Relaxed structures: MgMn2NbO6

In MgMn2NbO6, every Mg atom was replaced by Ca, Co, Ni or Cu. Each began in the structure of MgMn2NbO6, and the atoms and the lattice relaxed within its symmetry.

MgMn2NbO6 (P1), spin-polarized, relaxed in PBEsol (our DFT code):
10
Lattice="5.1137 -0.0416 -0.1382 2.4119 4.4163 0.127 -0.1126 2.9234 4.8304" pbc="T T T"
Mn 5.051 2.855 0.608
O 3.218 2.862 1.416
O 0.794 1.194 1.597
O 5.976 4.354 1.632
Nb 5.008 5.79 2.543
Mn 2.426 4.343 3.028
O 1.757 2.762 3.815
O 4.105 4.429 3.861
O 6.411 5.769 3.929
Mg 2.377 7.288 4.933

MgMn2NbO6 (P1), spin-polarized, relaxed in r2SCAN (our DFT code):
10
Lattice="5.1616 -0.0428 -0.1328 2.4341 4.4635 0.1292 -0.1085 2.9539 4.8461" pbc="T T T"
Mn 5.099 2.878 0.659
O 3.189 2.889 1.428
O 0.829 1.17 1.6
O 6.051 4.442 1.656
Nb 5.057 5.853 2.562
Mn 2.465 4.381 3.041
O 1.768 2.789 3.82
O 4.16 4.464 3.869
O 6.478 5.856 3.918
Mg 2.404 7.361 4.938

MgMn2NbO6 (P1), spin-polarized, relaxed in optPBE-vdW (VASP):
10
Lattice="5.19 -0.0457 -0.1428 2.4449 4.4806 0.1299 -0.1189 2.97 4.8903" pbc="T T T"
Mn 5.123 2.892 0.632
O 3.233 2.893 1.428
O 0.82 1.195 1.612
O 6.061 4.439 1.654
Nb 5.081 5.873 2.573
Mn 2.465 4.404 3.08
O 1.766 2.804 3.86
O 4.176 4.482 3.905
O 6.502 5.881 3.957
Mg 2.409 7.396 4.996

MgMn2NbO6 (P1), spin-polarized, relaxed in r2SCAN+rVV10 (our DFT code):
10
Lattice="5.1488 -0.0391 -0.1286 2.4312 4.4536 0.1271 -0.103 2.9427 4.8215" pbc="T T T"
Mn 5.089 2.873 0.659
O 3.185 2.887 1.42
O 0.826 1.168 1.589
O 6.044 4.43 1.641
Nb 5.049 5.84 2.546
Mn 2.463 4.37 3.029
O 1.766 2.78 3.806
O 4.156 4.452 3.854
O 6.473 5.84 3.9
Mg 2.402 7.341 4.915

MgMn2NbO6 (P1), spin-polarized, relaxed in HSE12 (our DFT code):
10
Lattice="5.1603 -0.0465 -0.1403 2.4301 4.4597 0.1315 -0.1175 2.9586 4.8537" pbc="T T T"
Mn 5.096 2.87 0.681
O 3.144 2.88 1.438
O 0.84 1.148 1.604
O 6.042 4.464 1.683
Nb 5.046 5.852 2.582
Mn 2.462 4.379 3.03
O 1.765 2.786 3.808
O 4.152 4.464 3.862
O 6.47 5.865 3.899
Mg 2.403 7.362 4.924

CaMn2NbO6 (P1), spin-polarized, relaxed in PBEsol (our DFT code):
10
Lattice="5.2558 -0.0721 -0.1375 2.4539 4.5223 0.1419 -0.1285 3.0141 4.948" pbc="T T T"
Mn 5.183 2.907 0.658
O 3.373 2.878 1.538
O 0.814 1.285 1.693
O 6.081 4.425 1.749
Nb 5.096 5.918 2.617
Mn 2.457 4.49 3.07
O 2.008 2.835 3.859
O 4.06 4.711 3.96
O 6.456 5.673 4.045
Ca -0.042 2.979 4.787

CaMn2NbO6 (P1), spin-polarized, relaxed in r2SCAN (our DFT code):
10
Lattice="5.2943 -0.0671 -0.1304 2.4769 4.5633 0.1427 -0.1182 3.0343 5.0042" pbc="T T T"
Mn 5.228 2.934 0.692
O 3.361 2.896 1.563
O 0.848 1.272 1.714
O 6.145 4.499 1.786
Nb 5.145 5.977 2.664
Mn 2.495 4.52 3.101
O 2.018 2.855 3.895
O 4.108 4.737 3.993
O 6.52 5.745 4.072
Ca -0.034 2.998 4.849

CaMn2NbO6 (P1), spin-polarized, relaxed in r2SCAN+rVV10 (our DFT code):
10
Lattice="5.2826 -0.0653 -0.1304 2.4728 4.5518 0.1405 -0.1177 3.025 4.9747" pbc="T T T"
Mn 5.214 2.927 0.686
O 3.354 2.899 1.556
O 0.843 1.271 1.7
O 6.134 4.483 1.767
Nb 5.134 5.961 2.642
Mn 2.491 4.507 3.083
O 2.018 2.846 3.88
O 4.1 4.729 3.976
O 6.511 5.724 4.048
Ca -0.036 2.988 4.814

CoMn2NbO6 (P1), spin-polarized, relaxed in r2SCAN (our DFT code):
10
Lattice="5.1606 -0.0592 -0.1618 2.4185 4.4488 0.1233 -0.1445 2.9572 4.8673" pbc="T T T"
Mn 5.087 2.861 0.617
O 3.184 2.877 1.419
O 0.805 1.178 1.613
O 5.994 4.406 1.671
Nb 5.023 5.833 2.541
Mn 2.427 4.371 3.045
O 1.745 2.776 3.833
O 4.127 4.444 3.877
O 6.449 5.842 3.913
Co 2.361 7.352 4.912

CoMn2NbO6 (P1), spin-polarized, relaxed in r2SCAN+rVV10 (our DFT code):
10
Lattice="5.1467 -0.0536 -0.1503 2.4169 4.4404 0.1213 -0.1312 2.9432 4.8353" pbc="T T T"
Mn 5.08 2.857 0.623
O 3.184 2.876 1.411
O 0.807 1.176 1.599
O 5.995 4.397 1.655
Nb 5.018 5.822 2.526
Mn 2.431 4.36 3.031
O 1.748 2.765 3.814
O 4.128 4.432 3.858
O 6.447 5.825 3.897
Co 2.365 7.331 4.888

NiMn2NbO6 (P1), spin-polarized, relaxed in PBEsol (our DFT code):
10
Lattice="5.043 -0.0305 -0.1267 2.3884 4.3635 0.1412 -0.0943 2.8946 4.8271" pbc="T T T"
Ni 2.428 4.304 0.212
Mn 4.997 2.831 0.543
O 3.243 2.845 1.392
O 0.77 1.23 1.592
O 5.899 4.287 1.638
Nb 4.952 5.733 2.539
Mn 2.398 4.294 3.061
O 1.72 2.723 3.841
O 4.089 4.349 3.874
O 6.36 5.743 3.961

NiMn2NbO6 (P1), spin-polarized, relaxed in r2SCAN (our DFT code):
10
Lattice="5.1389 -0.0369 -0.114 2.4293 4.4464 0.1437 -0.0872 2.9474 4.8321" pbc="T T T"
Ni 2.48 4.383 0.176
Mn 5.088 2.876 0.661
O 3.181 2.885 1.413
O 0.833 1.18 1.599
O 6.044 4.428 1.658
Nb 5.054 5.833 2.573
Mn 2.47 4.365 3.057
O 1.754 2.78 3.826
O 4.18 4.428 3.869
O 6.488 5.872 3.918

NiMn2NbO6 (P1), spin-polarized, relaxed in r2SCAN+rVV10 (our DFT code):
10
Lattice="5.1255 -0.0336 -0.1086 2.4258 4.4368 0.14 -0.0807 2.9344 4.8053" pbc="T T T"
Ni 2.474 4.375 0.175
Mn 5.079 2.87 0.662
O 3.179 2.881 1.403
O 0.831 1.177 1.586
O 6.037 4.415 1.643
Nb 5.044 5.82 2.557
Mn 2.467 4.353 3.043
O 1.752 2.769 3.809
O 4.176 4.414 3.851
O 6.482 5.854 3.9

CuMn2NbO6 (R3), spin-polarized, relaxed in PBEsol (our DFT code):
{"group": "R3", "cell": {"a": 5.031, "c": 14.251}, "sites": [["Cu", "3a", 0, 0, 0.0429], ["Mn", "3a", 0, 0, 0.3075], ["Mn", "3a", 0, 0, 0.8144], ["Nb", "3a", 0, 0, 0.512], ["O", "9b", 0.0025, 0.3095, 0.8999], ["O", "9b", 0.0074, 0.6274, 0.08]]}

CuMn2NbO6 (R3), spin-polarized, relaxed in r2SCAN (our DFT code):
{"group": "R3", "cell": {"a": 5.09, "c": 14.465}, "sites": [["Cu", "3a", 0, 0, 0.9821], ["Mn", "3a", 0, 0, 0.2153], ["Mn", "3a", 0, 0, 0.7244], ["Nb", "3a", 0, 0, 0.5185], ["O", "9b", 0.0063, 0.3097, 0.1313], ["O", "9b", 0.0469, 0.7079, 0.2816]]}

CuMn2NbO6 (R3), spin-polarized, relaxed in optPBE-vdW (VASP):
{"group": "R3", "cell": {"a": 5.124, "c": 14.529}, "sites": [["Cu", "3a", 0, 0, 0.9543], ["Mn", "3a", 0, 0, 0.1865], ["Mn", "3a", 0, 0, 0.6936], ["Nb", "3a", 0, 0, 0.4879], ["O", "9b", 0.0022, 0.3114, 0.101], ["O", "9b", 0.0491, 0.7078, 0.2528]]}

CuMn2NbO6 (R3), spin-polarized, relaxed in r2SCAN+rVV10 (our DFT code):
{"group": "R3", "cell": {"a": 5.076, "c": 14.327}, "sites": [["Cu", "3a", 0, 0, 0.9765], ["Mn", "3a", 0, 0, 0.2059], ["Mn", "3a", 0, 0, 0.7149], ["Nb", "3a", 0, 0, 0.5088], ["O", "9b", 0.006, 0.3083, 0.1208], ["O", "9b", 0.0462, 0.7072, 0.2724]]}

CuMn2NbO6 (R3), spin-polarized, relaxed in HSE12 (our DFT code):
{"group": "R3", "cell": {"a": 5.086, "c": 14.753}, "sites": [["Cu", "3a", 0, 0, 0.0541], ["Mn", "3a", 0, 0, 0.3041], ["Mn", "3a", 0, 0, 0.8151], ["Nb", "3a", 0, 0, 0.5086], ["O", "9b", 0.0031, 0.6137, 0.0833], ["O", "9b", 0.0327, 0.3551, 0.5616]]}
